LaCu6Si2 (P4/mmm)

The starting structure is a calculated one from the Alexandria database (agm005731021).

r2SCAN: meta-GGA DFT (our DFT code), gave the structure
PBEsol: plane-wave DFT (our DFT code), relaxed for itself
PET-OMAD-S: machine-learned potential, relaxed for itself
HSE06: hybrid DFT (our DFT code), relaxed for itself

Computing times, on virtual CPUs of a shared AMD EPYC server
Method | k-points | One run
r2SCAN (our DFT code) | 8×8×4 | 58 s on 1 CPU
r2SCAN (VASP) | 8×8×4 | not given
PBEsol (our DFT code) | 8×8×4 | 46 s on 1 CPU
r2SCAN+SOC (our DFT code) | 8×8×4 | 73 s on 2 CPUs
OFR2 (VASP) | 8×8×4 | not given
HSEsol (our DFT code) | 8×8×4 | 55 s on 6 CPUs
HSE06 (our DFT code) | 8×8×4 | 82 s on 6 CPUs
PET-OMAD-S | n/a | under 1 s on 1 CPU
One run is the wall time to compute the 9-atom cell from scratch, at fixed geometry with those k-points, plus any analysis of its bands, orbitals and charges, which differs between methods.

HSE06 tends to make a metal's bands too wide and its moments too large, so a GGA is often nearer to measurement. The density of states is a broadened average over interpolated bands, and can be 20% or more from the value at the Fermi level itself. The k-mesh alone can make changes of about 3% in the density of states, so its trend here is hardly resolved.

The crystal is tetragonal (P4/mmm). Its primitive cell in extended XYZ format, in Å:
9
Lattice="4.1478 0 0 0 4.1478 0 0 0 7.6421" pbc="T T T"
Si 2.074 2.074 1.242
Si 2.074 2.074 6.4
Cu 0 0 3.821
Cu 2.074 2.074 3.821
Cu 0 2.074 2.439
Cu 0 2.074 5.203
Cu 2.074 0 2.439
Cu 2.074 0 5.203
La 0 0 0

At 0 K, PBEsol finds no imaginary vibration at the zone centre.

Property | r2SCAN | PBEsol | PET-OMAD-S | HSE06
Formation energy (eV/atom) | −0.296 | −0.309 | −0.307 | −0.306
Bulk modulus (GPa) | n/a | 131 | 120 | 111
Density of states within 0.4 eV of E_F (states/eV per atom) | 0.35 | 0.37 | n/a | 0.31
Shear modulus (GPa) | n/a | 64 | 52 | 57